Relaxed structures: NaN3

Films of NaN3 with (10-10) faces were cut to different thicknesses. Each has the bulk's composition, and bare surfaces. The in-plane lattice was held at the bulk's, and all atoms relaxed.

NaN3 (R-3m), relaxed in HSE06:
{"group": "R-3m", "cell": {"a": 3.683, "c": 15.213}, "sites": [["N", "3b", 0, 0, 0.5], ["N", "6c", 0, 0, 0.4234], ["Na", "3a", 0, 0, 0]]}

The (10-10) surface of NaN3 (R-3m), 5.3 Å film, relaxed in HSE06:
20
Lattice="3.6835 0 0 0 15.2128 0 0 0 17.2056" pbc="T T F"
Na 1.842 4.943 6.459
N 1.842 13.733 6.678
N 0 3.736 6.872
N 1.842 12.6 6.865
N 1.842 11.43 7.064
N 0 2.602 7.236
N 0 1.519 7.599
Na 0 10.401 7.921
N 1.842 6.524 8.173
Na 1.842 0 8.603
N 1.842 7.606 8.603
N 1.842 8.689 9.032
Na 0 4.811 9.284
N 0 13.694 9.607
N 0 12.611 9.969
N 1.842 3.783 10.141
N 1.842 2.613 10.34
N 0 11.477 10.333
N 1.842 1.48 10.528
Na 1.842 10.27 10.747

The (10-10) surface of NaN3 (R-3m), 5.3 Å film, relaxed in PBEsol:
20
Lattice="3.6422 0 0 0 15.2402 0 0 0 17.2056" pbc="T T F"
Na 1.821 4.971 6.432
N 1.821 13.78 6.688
N 0 3.756 6.855
N 1.821 12.637 6.903
N 1.821 11.46 7.124
N 0 2.622 7.252
N 0 1.535 7.645
Na 0 10.413 7.97
N 1.821 6.529 8.16
Na 1.821 0 8.603
N 1.821 7.62 8.603
N 1.821 8.712 9.045
Na 0 4.827 9.236
N 0 13.705 9.56
N 0 12.618 9.953
N 1.821 3.78 10.081
N 1.821 2.603 10.303
N 0 11.484 10.35
N 1.821 1.46 10.517
Na 1.821 10.269 10.774

The (10-10) surface of NaN3 (R-3m), 5.3 Å film, relaxed in r2SCAN:
20
Lattice="3.6106 0 0 0 15.2523 0 0 0 17.2056" pbc="T T F"
Na 1.805 4.985 6.42
N 1.805 13.818 6.657
N 0 3.755 6.876
N 1.805 12.687 6.899
N 1.805 11.521 7.152
N 0 2.631 7.286
N 0 1.555 7.689
Na 0 10.432 7.981
N 1.805 6.536 8.171
Na 1.805 0 8.603
N 1.805 7.626 8.603
N 1.805 8.717 9.035
Na 0 4.82 9.225
N 0 13.698 9.517
N 0 12.621 9.92
N 1.805 3.731 10.054
N 1.805 2.565 10.306
N 0 11.497 10.33
N 1.805 1.434 10.549
Na 1.805 10.267 10.786

The (10-10) surface of NaN3 (R-3m), 6.3 Å film, relaxed in HSE06:
24
Lattice="3.6835 0 0 0 15.2128 0 0 0 18.257" pbc="T T F"
N 1.842 13.007 5.387
N 1.842 11.947 5.85
N 1.842 10.871 6.326
Na 1.842 14.668 6.938
N 0 1.168 7.351
N 0 2.324 7.474
Na 0 9.969 7.463
N 0 3.483 7.618
Na 1.842 4.651 8.419
N 0 13.696 8.623
N 1.842 8.729 8.713
N 0 12.619 9.086
N 1.842 7.665 9.171
N 0 11.555 9.544
N 1.842 6.588 9.634
Na 0 0.42 9.839
N 1.842 1.588 10.639
N 1.842 2.746 10.783
Na 1.842 10.315 10.794
N 1.842 3.903 10.906
Na 0 5.615 11.319
N 0 9.413 11.931
N 0 8.337 12.407
N 0 7.277 12.87

The (10-10) surface of NaN3 (R-3m), 6.3 Å film, relaxed in PBEsol:
24
Lattice="3.6422 0 0 0 15.2402 0 0 0 18.257" pbc="T T F"
N 1.821 13.026 5.362
N 1.821 11.966 5.86
N 1.821 10.891 6.364
Na 1.821 14.694 6.891
N 0 1.163 7.33
N 0 2.327 7.493
Na 0 9.975 7.494
N 0 3.492 7.675
Na 1.821 4.668 8.489
N 0 13.718 8.55
N 1.821 8.747 8.731
N 0 12.64 9.039
N 1.821 7.68 9.218
N 0 11.574 9.526
N 1.821 6.602 9.707
Na 0 0.413 9.768
N 1.821 1.588 10.582
N 1.821 2.753 10.764
Na 1.821 10.345 10.763
N 1.821 3.917 10.928
Na 0 5.626 11.366
N 0 9.43 11.893
N 0 8.354 12.398
N 0 7.295 12.895

The (10-10) surface of NaN3 (R-3m), 6.3 Å film, relaxed in r2SCAN:
24
Lattice="3.6106 0 0 0 15.2523 0 0 0 18.257" pbc="T T F"
N 1.805 13.068 5.314
N 1.805 12.048 5.875
N 1.805 11.011 6.446
Na 1.805 14.706 6.89
N 0 1.167 7.343
N 0 2.323 7.528
Na 0 10.013 7.519
N 0 3.479 7.728
Na 1.805 4.695 8.516
N 0 13.697 8.508
N 1.805 8.742 8.709
N 0 12.638 9.027
N 1.805 7.698 9.23
N 0 11.594 9.548
Na 0 0.389 9.741
N 1.805 6.639 9.749
N 1.805 1.605 10.529
N 1.805 2.761 10.729
Na 1.805 10.324 10.738
N 1.805 3.917 10.914
Na 0 5.63 11.367
N 0 9.325 11.811
N 0 8.289 12.382
N 0 7.268 12.944

The (10-10) surface of NaN3 (R-3m), 7.4 Å film, relaxed in HSE06:
28
Lattice="3.6835 0 0 0 15.2128 0 0 0 19.3085" pbc="T T F"
N 1.842 11.367 6.314
N 1.842 12.54 6.436
N 1.842 13.69 6.558
Na 1.842 4.872 6.785
N 0 3.694 7.361
Na 0 10.372 7.385
N 0 2.554 7.688
N 0 1.459 8.023
N 1.842 8.714 8.231
N 1.842 7.573 8.383
N 1.842 6.4 8.534
Na 1.842 14.995 8.464
N 0 11.514 9.571
Na 0 5.071 9.654
N 0 12.677 9.654
N 0 13.84 9.737
N 1.842 3.742 10.774
Na 1.842 10.36 10.845
N 1.842 2.569 10.925
N 1.842 1.428 11.077
N 0 8.683 11.286
N 0 7.588 11.62
N 0 6.448 11.948
Na 0 14.983 11.923
Na 1.842 5.269 12.523
N 1.842 11.665 12.751
N 1.842 12.815 12.873
N 1.842 13.987 12.995

The (10-10) surface of NaN3 (R-3m), 7.4 Å film, relaxed in PBEsol:
28
Lattice="3.6422 0 0 0 15.2402 0 0 0 19.3085" pbc="T T F"
N 1.821 11.451 6.426
N 1.821 12.642 6.458
N 1.821 13.811 6.484
Na 1.821 4.976 6.802
N 0 3.778 7.369
Na 0 10.433 7.476
N 0 2.63 7.708
N 0 1.525 8.055
N 1.821 8.792 8.316
Na 1.821 15.069 8.426
N 1.821 7.636 8.455
N 1.821 6.449 8.591
N 0 13.878 9.639
Na 0 5.08 9.654
N 0 11.522 9.67
N 0 12.7 9.654
N 1.821 3.711 10.717
N 1.821 2.525 10.854
Na 1.821 10.332 10.882
N 1.821 1.368 10.993
N 0 8.635 11.253
N 0 7.53 11.6
Na 0 14.967 11.833
N 0 6.382 11.939
Na 1.821 5.184 12.507
N 1.821 11.589 12.824
N 1.821 12.759 12.851
N 1.821 13.949 12.882

The (10-10) surface of NaN3 (R-3m), 7.4 Å film, relaxed in r2SCAN:
28
Lattice="3.6106 0 0 0 15.2523 0 0 0 19.3085" pbc="T T F"
N 1.805 11.492 6.239
N 1.805 12.635 6.556
Na 1.805 4.911 6.82
N 1.805 13.758 6.862
Na 0 10.432 7.278
N 0 3.722 7.466
N 0 2.604 7.881
N 1.805 8.777 8.155
N 0 1.53 8.299
N 1.805 7.635 8.36
N 1.805 6.463 8.561
Na 1.805 15.081 8.736
N 0 11.567 9.396
Na 0 5.084 9.654
N 0 12.71 9.654
N 0 13.853 9.912
Na 1.805 10.34 10.573
N 1.805 3.705 10.748
N 1.805 2.533 10.949
N 0 8.638 11.01
N 1.805 1.391 11.153
N 0 7.565 11.428
N 0 6.446 11.842
Na 0 14.988 12.03
N 1.805 11.663 12.446
Na 1.805 5.258 12.489
N 1.805 12.786 12.753
N 1.805 13.928 13.069

The (10-10) surface of NaN3 (R-3m), 8.4 Å film, relaxed in HSE06:
32
Lattice="3.6835 0 0 0 15.2128 0 0 0 20.3599" pbc="T T F"
Na 1.842 4.96 6.534
N 1.842 13.662 6.601
N 1.842 12.515 6.718
N 1.842 11.339 6.841
N 0 3.743 7.001
N 0 2.616 7.37
N 0 1.532 7.741
Na 0 10.383 7.873
N 1.842 6.497 8.244
Na 1.842 15.131 8.441
N 1.842 7.622 8.57
N 1.842 8.736 8.893
Na 0 5.027 9.431
N 0 13.84 9.72
N 0 12.701 9.926
N 0 11.545 10.138
N 1.842 3.667 10.222
N 1.842 2.511 10.434
N 1.842 1.373 10.64
Na 1.842 10.186 10.929
N 0 6.477 11.467
N 0 7.59 11.79
Na 0 0.082 11.919
N 0 8.716 12.116
Na 1.842 4.83 12.487
N 1.842 13.68 12.619
N 1.842 12.597 12.99
N 1.842 11.47 13.359
N 0 3.874 13.518
N 0 2.698 13.642
N 0 1.551 13.759
Na 0 10.253 13.826

The (10-10) surface of NaN3 (R-3m), 8.4 Å film, relaxed in PBEsol:
32
Lattice="3.6422 0 0 0 15.2402 0 0 0 20.3599" pbc="T T F"
Na 1.821 4.995 6.532
N 1.821 13.714 6.638
N 1.821 12.556 6.781
N 1.821 11.371 6.923
N 0 3.774 7.019
N 0 2.646 7.418
N 0 1.559 7.818
Na 0 10.406 7.953
N 1.821 6.517 8.243
Na 1.821 15.17 8.473
N 1.821 7.646 8.597
N 1.821 8.766 8.947
Na 0 5.04 9.394
N 0 13.876 9.72
N 0 12.73 9.955
N 1.821 3.672 10.163
N 0 11.568 10.197
N 1.821 2.51 10.405
N 1.821 1.364 10.64
Na 1.821 10.201 10.965
N 0 6.474 11.413
N 0 7.594 11.763
Na 0 0.07 11.887
N 0 8.723 12.116
Na 1.821 4.834 12.407
N 1.821 13.681 12.542
N 1.821 12.594 12.942
N 1.821 11.466 13.341
N 0 3.869 13.437
N 0 2.684 13.579
N 0 1.526 13.722
Na 0 10.245 13.828

The (10-10) surface of NaN3 (R-3m), 8.4 Å film, relaxed in r2SCAN:
32
Lattice="3.6106 0 0 0 15.2523 0 0 0 20.3599" pbc="T T F"
Na 1.805 5.023 6.507
N 1.805 13.752 6.632
N 1.805 12.608 6.828
N 0 3.785 7.03
N 1.805 11.435 7.023
N 0 2.665 7.438
N 0 1.586 7.845
Na 0 10.42 8.024
N 1.805 6.543 8.23
Na 1.805 15.195 8.488
N 1.805 7.655 8.619
N 1.805 8.758 9
Na 0 5.045 9.354
N 0 13.874 9.698
N 0 12.741 9.964
N 1.805 3.66 10.119
N 0 11.592 10.241
N 1.805 2.512 10.396
N 1.805 1.378 10.662
Na 1.805 10.208 11.006
N 0 6.494 11.359
N 0 7.597 11.741
Na 0 0.057 11.872
N 0 8.71 12.129
Na 1.805 4.833 12.336
N 1.805 13.666 12.515
N 1.805 12.588 12.922
N 0 3.817 13.337
N 1.805 11.467 13.329
N 0 2.644 13.532
N 0 1.5 13.727
Na 0 10.23 13.853
